Relaxed structures: HfTaC2

One point defect at a time was put into HfTaC2: C vacancy (next to 4 Hf and 2 Ta); Hf-on-Ta antisite. The perfect cell has 32 atoms. Its lattice was held, and the atoms relaxed.

A neutral C vacancy (next to 4 Hf and 2 Ta) in HfTaC2 (P4/mmm), 32-atom cell, relaxed in r2SCAN (VASP):
{"group": "I4/mmm", "cell": {"a": 9.093, "c": 9.067}, "sites": [["C", "2b", 0, 0, 0.5], ["C", "4c", 0, 0.5, 0], ["C", "8h", 0.2484, 0.2484, 0], ["C", "16n", 0, 0.2484, 0.2495], ["Hf", "8i", 0, 0.2554, 0], ["Hf", "8j", 0, 0.2516, 0.5], ["Ta", "4d", 0, 0.5, 0.25], ["Ta", "4e", 0, 0, 0.2657], ["Ta", "8f", 0.25, 0.25, 0.25]]}

A neutral Hf-on-Ta antisite in HfTaC2 (P4/mmm), 32-atom cell, relaxed in r2SCAN (VASP):
{"group": "I4/mmm", "cell": {"a": 9.093, "c": 9.067}, "sites": [["C", "4d", 0, 0.5, 0.25], ["C", "4e", 0, 0, 0.2537], ["C", "8f", 0.25, 0.25, 0.25], ["C", "8i", 0, 0.253, 0], ["C", "8j", 0, 0.2502, 0.5], ["Hf", "2a", 0, 0, 0], ["Hf", "16n", 0, 0.2502, 0.2504], ["Ta", "2b", 0, 0, 0.5], ["Ta", "4c", 0, 0.5, 0], ["Ta", "8h", 0.2499, 0.2499, 0.5]]}

A neutral Hf-on-Ta antisite in HfTaC2 (P4/mmm), 32-atom cell, relaxed in PBEsol (GPAW):
{"group": "I4/mmm", "cell": {"a": 9.052, "c": 9.029}, "sites": [["C", "4d", 0, 0.5, 0.25], ["C", "4e", 0, 0, 0.2541], ["C", "8f", 0.25, 0.25, 0.25], ["C", "8i", 0, 0.2534, 0], ["C", "8j", 0, 0.2502, 0.5], ["Hf", "2a", 0, 0, 0], ["Hf", "16n", 0, 0.2502, 0.2504], ["Ta", "2b", 0, 0, 0.5], ["Ta", "4c", 0, 0.5, 0], ["Ta", "8h", 0.2499, 0.2499, 0.5]]}
